Relaxed structures: BaAsF

Biaxial strain was applied to BaAsF in the (001) plane. Positive strain is tensile. Indices refer to the conventional cell of the ordered crystal (Cmcm). The atoms and the rest of the lattice relaxed, so that the only stress is the imposed one.

BaAsF (Cmcm), relaxed in SG4 (VASP):
{"group": "Cmcm", "cell": {"a": 4.432, "b": 14.559, "c": 4.3}, "sites": [["As", "4c", 0, 0.4575, 0.25], ["Ba", "4c", 0, 0.1492, 0.25], ["F", "4c", 0, 0.254, 0.75]]}

BaAsF (Cmcm), relaxed in r2SCAN+SOC (our DFT code):
{"group": "Cmcm", "cell": {"a": 4.512, "b": 14.74, "c": 4.332}, "sites": [["As", "4c", 0, 0.4584, 0.75], ["Ba", "4c", 0, 0.1503, 0.75], ["F", "4c", 0, 0.2542, 0.25]]}

BaAsF (Cmcm), relaxed in HSE06 (our DFT code):
{"group": "Cmcm", "cell": {"a": 4.423, "b": 14.972, "c": 4.403}, "sites": [["As", "4c", 0, 0.4622, 0.25], ["Ba", "4c", 0, 0.1511, 0.25], ["F", "4c", 0, 0.2519, 0.75]]}

BaAsF (Cmcm), relaxed in HSEsol+SOC (our DFT code):
{"group": "Cmcm", "cell": {"a": 4.361, "b": 14.74, "c": 4.361}, "sites": [["As", "4c", 0, 0.4617, 0.25], ["Ba", "4c", 0, 0.1511, 0.25], ["F", "4c", 0, 0.2516, 0.75]]}

BaAsF (Cmcm), relaxed in rev-vdW-DF2 (CP2K):
{"group": "Cmcm", "cell": {"a": 4.518, "b": 14.671, "c": 4.376}, "sites": [["As", "4c", 0, 0.4568, 0.75], ["Ba", "4c", 0, 0.1498, 0.75], ["F", "4c", 0, 0.2537, 0.25]]}

BaAsF (Cmcm), -2% biaxial strain in the (001) plane, relaxed in r2SCAN (our DFT code):
{"group": "Cmcm", "cell": {"a": 4.422, "b": 14.453, "c": 4.366}, "sites": [["As", "4c", 0, 0.4579, 0.25], ["Ba", "4c", 0, 0.1498, 0.25], ["F", "4c", 0, 0.2531, 0.75]]}

BaAsF (Cmcm), -2% biaxial strain in the (001) plane, relaxed in PBEsol (our DFT code):
{"group": "Cmcm", "cell": {"a": 4.348, "b": 14.273, "c": 4.336}, "sites": [["As", "4c", 0, 0.4571, 0.75], ["Ba", "4c", 0, 0.1493, 0.75], ["F", "4c", 0, 0.2527, 0.25]]}

BaAsF (Cmcm), -2% biaxial strain in the (001) plane, relaxed in SG4 (VASP):
{"group": "Cmcm", "cell": {"a": 4.344, "b": 14.268, "c": 4.336}, "sites": [["As", "4c", 0, 0.457, 0.25], ["Ba", "4c", 0, 0.1487, 0.25], ["F", "4c", 0, 0.2527, 0.75]]}

BaAsF (Cmcm), -2% biaxial strain in the (001) plane, relaxed in r2SCAN+SOC (our DFT code):
{"group": "Cmcm", "cell": {"a": 4.422, "b": 14.445, "c": 4.367}, "sites": [["As", "4c", 0, 0.4579, 0.75], ["Ba", "4c", 0, 0.1498, 0.75], ["F", "4c", 0, 0.2531, 0.25]]}

BaAsF (Cmcm), -2% biaxial strain in the (001) plane, relaxed in HSE06 (our DFT code):
{"group": "Cmcm", "cell": {"a": 4.334, "b": 14.672, "c": 4.431}, "sites": [["As", "4c", 0, 0.4617, 0.25], ["Ba", "4c", 0, 0.1507, 0.25], ["F", "4c", 0, 0.2506, 0.75]]}

BaAsF (Cmcm), -2% biaxial strain in the (001) plane, relaxed in HSEsol+SOC (our DFT code):
{"group": "Cmcm", "cell": {"a": 4.273, "b": 14.442, "c": 4.389}, "sites": [["As", "4c", 0, 0.4611, 0.25], ["Ba", "4c", 0, 0.1506, 0.25], ["F", "4c", 0, 0.2501, 0.75]]}

BaAsF (Cmcm), -2% biaxial strain in the (001) plane, relaxed in rev-vdW-DF2 (CP2K):
{"group": "Cmcm", "cell": {"a": 4.427, "b": 14.381, "c": 4.413}, "sites": [["As", "4c", 0, 0.4563, 0.75], ["Ba", "4c", 0, 0.1494, 0.75], ["F", "4c", 0, 0.2531, 0.25]]}

BaAsF (Cmcm), -1% biaxial strain in the (001) plane, relaxed in r2SCAN (our DFT code):
{"group": "Cmcm", "cell": {"a": 4.467, "b": 14.6, "c": 4.348}, "sites": [["As", "4c", 0, 0.4581, 0.75], ["Ba", "4c", 0, 0.15, 0.75], ["F", "4c", 0, 0.2537, 0.25]]}

BaAsF (Cmcm), -1% biaxial strain in the (001) plane, relaxed in PBEsol (our DFT code):
{"group": "Cmcm", "cell": {"a": 4.393, "b": 14.419, "c": 4.317}, "sites": [["As", "4c", 0, 0.4574, 0.75], ["Ba", "4c", 0, 0.1495, 0.75], ["F", "4c", 0, 0.2534, 0.25]]}

BaAsF (Cmcm), -1% biaxial strain in the (001) plane, relaxed in SG4 (VASP):
{"group": "Cmcm", "cell": {"a": 4.388, "b": 14.413, "c": 4.317}, "sites": [["As", "4c", 0, 0.4573, 0.75], ["Ba", "4c", 0, 0.1489, 0.75], ["F", "4c", 0, 0.2534, 0.25]]}

BaAsF (Cmcm), -1% biaxial strain in the (001) plane, relaxed in r2SCAN+SOC (our DFT code):
{"group": "Cmcm", "cell": {"a": 4.467, "b": 14.593, "c": 4.349}, "sites": [["As", "4c", 0, 0.4581, 0.25], ["Ba", "4c", 0, 0.15, 0.25], ["F", "4c", 0, 0.2537, 0.75]]}

BaAsF (Cmcm), -1% biaxial strain in the (001) plane, relaxed in HSE06 (our DFT code):
{"group": "Cmcm", "cell": {"a": 4.379, "b": 14.822, "c": 4.417}, "sites": [["As", "4c", 0, 0.4619, 0.25], ["Ba", "4c", 0, 0.1508, 0.25], ["F", "4c", 0, 0.2513, 0.75]]}

BaAsF (Cmcm), -1% biaxial strain in the (001) plane, relaxed in HSEsol+SOC (our DFT code):
{"group": "Cmcm", "cell": {"a": 4.317, "b": 14.589, "c": 4.374}, "sites": [["As", "4c", 0, 0.4614, 0.75], ["Ba", "4c", 0, 0.1508, 0.75], ["F", "4c", 0, 0.251, 0.25]]}

BaAsF (Cmcm), -1% biaxial strain in the (001) plane, relaxed in rev-vdW-DF2 (CP2K):
{"group": "Cmcm", "cell": {"a": 4.472, "b": 14.528, "c": 4.394}, "sites": [["As", "4c", 0, 0.4565, 0.75], ["Ba", "4c", 0, 0.1496, 0.75], ["F", "4c", 0, 0.2535, 0.25]]}

BaAsF (Cmcm), +1% biaxial strain in the (001) plane, relaxed in r2SCAN (our DFT code):
{"group": "Cmcm", "cell": {"a": 4.557, "b": 14.895, "c": 4.316}, "sites": [["As", "4c", 0, 0.4586, 0.25], ["Ba", "4c", 0, 0.1505, 0.25], ["F", "4c", 0, 0.2546, 0.75]]}

BaAsF (Cmcm), +1% biaxial strain in the (001) plane, relaxed in PBEsol (our DFT code):
{"group": "Cmcm", "cell": {"a": 4.481, "b": 14.71, "c": 4.283}, "sites": [["As", "4c", 0, 0.4578, 0.75], ["Ba", "4c", 0, 0.15, 0.75], ["F", "4c", 0, 0.2545, 0.25]]}

BaAsF (Cmcm), +1% biaxial strain in the (001) plane, relaxed in SG4 (VASP):
{"group": "Cmcm", "cell": {"a": 4.477, "b": 14.705, "c": 4.284}, "sites": [["As", "4c", 0, 0.4577, 0.25], ["Ba", "4c", 0, 0.1494, 0.25], ["F", "4c", 0, 0.2544, 0.75]]}

BaAsF (Cmcm), +1% biaxial strain in the (001) plane, relaxed in r2SCAN+SOC (our DFT code):
{"group": "Cmcm", "cell": {"a": 4.557, "b": 14.888, "c": 4.316}, "sites": [["As", "4c", 0, 0.4586, 0.25], ["Ba", "4c", 0, 0.1505, 0.25], ["F", "4c", 0, 0.2546, 0.75]]}

BaAsF (Cmcm), +1% biaxial strain in the (001) plane, relaxed in HSE06 (our DFT code):
{"group": "Cmcm", "cell": {"a": 4.467, "b": 15.122, "c": 4.39}, "sites": [["As", "4c", 0, 0.4625, 0.75], ["Ba", "4c", 0, 0.1513, 0.75], ["F", "4c", 0, 0.2522, 0.25]]}

BaAsF (Cmcm), +1% biaxial strain in the (001) plane, relaxed in HSEsol+SOC (our DFT code):
{"group": "Cmcm", "cell": {"a": 4.404, "b": 14.884, "c": 4.348}, "sites": [["As", "4c", 0, 0.462, 0.25], ["Ba", "4c", 0, 0.1513, 0.25], ["F", "4c", 0, 0.2521, 0.75]]}

BaAsF (Cmcm), +1% biaxial strain in the (001) plane, relaxed in rev-vdW-DF2 (CP2K):
{"group": "Cmcm", "cell": {"a": 4.562, "b": 14.821, "c": 4.356}, "sites": [["As", "4c", 0, 0.457, 0.75], ["Ba", "4c", 0, 0.1501, 0.75], ["F", "4c", 0, 0.2557, 0.25]]}

BaAsF (Cmcm), +2% biaxial strain in the (001) plane, relaxed in r2SCAN (our DFT code):
{"group": "Cmcm", "cell": {"a": 4.602, "b": 15.042, "c": 4.301}, "sites": [["As", "4c", 0, 0.4588, 0.75], ["Ba", "4c", 0, 0.1508, 0.75], ["F", "4c", 0, 0.2548, 0.25]]}

BaAsF (Cmcm), +2% biaxial strain in the (001) plane, relaxed in PBEsol (our DFT code):
{"group": "Cmcm", "cell": {"a": 4.526, "b": 14.855, "c": 4.268}, "sites": [["As", "4c", 0, 0.458, 0.25], ["Ba", "4c", 0, 0.1503, 0.25], ["F", "4c", 0, 0.2547, 0.75]]}

BaAsF (Cmcm), +2% biaxial strain in the (001) plane, relaxed in SG4 (VASP):
{"group": "Cmcm", "cell": {"a": 4.521, "b": 14.85, "c": 4.269}, "sites": [["As", "4c", 0, 0.4579, 0.75], ["Ba", "4c", 0, 0.1497, 0.75], ["F", "4c", 0, 0.2547, 0.25]]}

BaAsF (Cmcm), +2% biaxial strain in the (001) plane, relaxed in r2SCAN+SOC (our DFT code):
{"group": "Cmcm", "cell": {"a": 4.602, "b": 15.035, "c": 4.302}, "sites": [["As", "4c", 0, 0.4588, 0.75], ["Ba", "4c", 0, 0.1508, 0.75], ["F", "4c", 0, 0.2547, 0.25]]}

BaAsF (Cmcm), +2% biaxial strain in the (001) plane, relaxed in HSE06 (our DFT code):
{"group": "Cmcm", "cell": {"a": 4.511, "b": 15.271, "c": 4.379}, "sites": [["As", "4c", 0, 0.4627, 0.75], ["Ba", "4c", 0, 0.1516, 0.75], ["F", "4c", 0, 0.2524, 0.25]]}

BaAsF (Cmcm), +2% biaxial strain in the (001) plane, relaxed in HSEsol+SOC (our DFT code):
{"group": "Cmcm", "cell": {"a": 4.448, "b": 15.031, "c": 4.335}, "sites": [["As", "4c", 0, 0.4622, 0.75], ["Ba", "4c", 0, 0.1516, 0.75], ["F", "4c", 0, 0.2524, 0.25]]}

BaAsF (Cmcm), +2% biaxial strain in the (001) plane, relaxed in rev-vdW-DF2 (CP2K):
{"group": "Cmcm", "cell": {"a": 4.608, "b": 14.968, "c": 4.34}, "sites": [["As", "4c", 0, 0.4572, 0.25], ["Ba", "4c", 0, 0.1504, 0.25], ["F", "4c", 0, 0.2557, 0.75]]}

BaAsF (Cmcm), +2% biaxial strain in the (001) plane, other dimensions held, relaxed in r2SCAN (our DFT code):
{"group": "Cmcm", "cell": {"a": 4.602, "b": 15.042, "c": 4.332}, "sites": [["As", "4c", 0, 0.4589, 0.75], ["Ba", "4c", 0, 0.1511, 0.75], ["F", "4c", 0, 0.2545, 0.25]]}

BaAsF (Cmcm), +2% biaxial strain in the (001) plane, other dimensions held, relaxed in PBEsol (our DFT code):
{"group": "Cmcm", "cell": {"a": 4.526, "b": 14.855, "c": 4.299}, "sites": [["As", "4c", 0, 0.4581, 0.25], ["Ba", "4c", 0, 0.1506, 0.25], ["F", "4c", 0, 0.2544, 0.75]]}

BaAsF (Cmcm), +2% biaxial strain in the (001) plane, other dimensions held, relaxed in SG4 (VASP):
{"group": "Cmcm", "cell": {"a": 4.521, "b": 14.85, "c": 4.299}, "sites": [["As", "4c", 0, 0.4581, 0.75], ["Ba", "4c", 0, 0.1499, 0.75], ["F", "4c", 0, 0.2544, 0.25]]}

BaAsF (Cmcm), +2% biaxial strain in the (001) plane, other dimensions held, relaxed in r2SCAN+SOC (our DFT code):
{"group": "Cmcm", "cell": {"a": 4.602, "b": 15.035, "c": 4.332}, "sites": [["As", "4c", 0, 0.4589, 0.75], ["Ba", "4c", 0, 0.1511, 0.75], ["F", "4c", 0, 0.2545, 0.25]]}

BaAsF (Cmcm), +2% biaxial strain in the (001) plane, other dimensions held, relaxed in HSE06 (our DFT code):
{"group": "Cmcm", "cell": {"a": 4.511, "b": 15.271, "c": 4.403}, "sites": [["As", "4c", 0, 0.4628, 0.75], ["Ba", "4c", 0, 0.1518, 0.75], ["F", "4c", 0, 0.2522, 0.25]]}

BaAsF (Cmcm), +2% biaxial strain in the (001) plane, other dimensions held, relaxed in HSEsol+SOC (our DFT code):
{"group": "Cmcm", "cell": {"a": 4.448, "b": 15.031, "c": 4.361}, "sites": [["As", "4c", 0, 0.4624, 0.75], ["Ba", "4c", 0, 0.1518, 0.75], ["F", "4c", 0, 0.2523, 0.25]]}

BaAsF (Cmcm), +2% biaxial strain in the (001) plane, other dimensions held, relaxed in rev-vdW-DF2 (CP2K):
{"group": "Cmcm", "cell": {"a": 4.608, "b": 14.968, "c": 4.376}, "sites": [["As", "4c", 0, 0.4573, 0.25], ["Ba", "4c", 0, 0.1507, 0.25], ["F", "4c", 0, 0.2557, 0.75]]}
